Relaxed structures: HfMnPd14

One point defect at a time was put into HfMnPd14: Pd vacancy (site 2 of 5); Mn-on-Pd antisite (site 2 of 5). The perfect cell has 32 atoms. Its lattice was held, and the atoms relaxed.

A neutral Pd vacancy (site 2 of 5) in HfMnPd14 (P4/mmm), 32-atom cell, spin-polarized, relaxed in PBEsol:
{"group": "I4/mmm", "cell": {"a": 7.785, "c": 15.588}, "sites": [["Hf", "4d", 0, 0.5, 0.25], ["Mn", "4e", 0, 0, 0.2509], ["Pd", "2a", 0, 0, 0], ["Pd", "4c", 0, 0.5, 0], ["Pd", "8f", 0.25, 0.25, 0.25], ["Pd", "8h", 0.2494, 0.2494, 0.5], ["Pd", "16n", 0, 0.247, 0.3757], ["Pd", "16n", 0, 0.2494, 0.1261]]}

A neutral Mn-on-Pd antisite (site 2 of 5) in HfMnPd14 (P4/mmm), 32-atom cell, spin-polarized, relaxed in PBEsol:
{"group": "I4/mmm", "cell": {"a": 7.785, "c": 15.588}, "sites": [["Hf", "4d", 0, 0.5, 0.25], ["Mn", "2b", 0, 0, 0.5], ["Mn", "4e", 0, 0, 0.25], ["Pd", "2a", 0, 0, 0], ["Pd", "4c", 0, 0.5, 0], ["Pd", "8f", 0.25, 0.25, 0.25], ["Pd", "8h", 0.2484, 0.2484, 0.5], ["Pd", "16n", 0, 0.2477, 0.3748], ["Pd", "16n", 0, 0.2493, 0.1259]]}
